Computed properties of Ti3ZnO (P63/mmc)

Ti3ZnO was modelled from Ti3ZnN (P63/mmc) by replacing N by O.

Method
We optimised the atoms and lattice with plane-wave r2SCAN in our DFT code, keeping the symmetry. For comparison we relaxed it with the hybrid HSE06 (our DFT code), PBEsol (our DFT code) and LDA (GPAW).

Computing times, on virtual CPUs of a shared AMD EPYC server
Method | k-points | One run
r2SCAN (our DFT code) | 7×7×7 | 35 s on 1 CPU
PBEsol (our DFT code) | 7×7×7 | 15 s on 1 CPU
LDA (GPAW) | 7×7×7 | not given
HSE06 (our DFT code) | 7×7×7 | 36 s on 8 CPUs
PBEsol+DMFT (w2dynamics) | 8×8×8 | not given
One run is the wall time to compute the 10-atom cell from scratch, at fixed geometry with those k-points, plus any analysis of its bands, orbitals and charges, which differs between methods. DMFT's k-points and times are for primitive cells, which can have fewer atoms, and one run covers its bands and all the iterations of its loop.

HSE06 tends to make a metal's bands too wide and its moments too large, so a GGA is often nearer to measurement. The density of states is a broadened average over interpolated bands, and can be 20% or more from the value at the Fermi level itself.

Structure
The crystal is hexagonal (P63/mmc). Its primitive cell in fractional coordinates:
a, b, c = 5.709, 5.709, 4.818 Å; α, β, γ = 90°, 90°, 120°
O 0 0 0.5
O 0 0 0
Ti 0.8293 0.6586 0.75
Ti 0.1707 0.3414 0.25
Ti 0.1707 0.8293 0.25
Ti 0.8293 0.1707 0.75
Ti 0.3414 0.1707 0.75
Ti 0.6586 0.8293 0.25
Zn 0.3333 0.6667 0.75
Zn 0.6667 0.3333 0.25

Stability
At 0 K, PBEsol finds it unstable, with imaginary vibration at the zone centre (down to 130i cm⁻¹).

Properties
Formation energy (eV/atom): r2SCAN gives −1.215, HSE06 gives −1.127, PBEsol gives −1.186, LDA gives −1.302
Volume per atom (Å³): r2SCAN gives 13.60, HSE06 gives 13.55, PBEsol gives 13.30, LDA gives 12.91
Bulk modulus (GPa): PBEsol gives 148
Density of states at E_F (states/eV per atom): r2SCAN gives 0.86, HSE06 gives 0.57, PBEsol gives 0.95, LDA gives 0.96
Shear modulus (GPa): PBEsol gives 56
Debye temperature from elasticity (K): PBEsol gives 444
Highest phonon at Γ (cm⁻¹): PBEsol gives 702

It has no band gap in r2SCAN, and the states at the Fermi level are mainly Ti d. It has none in HSE06 either. Dynamical mean-field theory (PBEsol+DMFT in w2dynamics; U = 4.6 eV and J = 0.57 eV on Ti d; a static U of 8 eV on O p) describes the paramagnet at 600 K. Such results depend on U and J, and some true Mott insulators stay metals. The paramagnet is a Fermi liquid. It has a mass enhancement of 1.3 and no large unscreened d moment.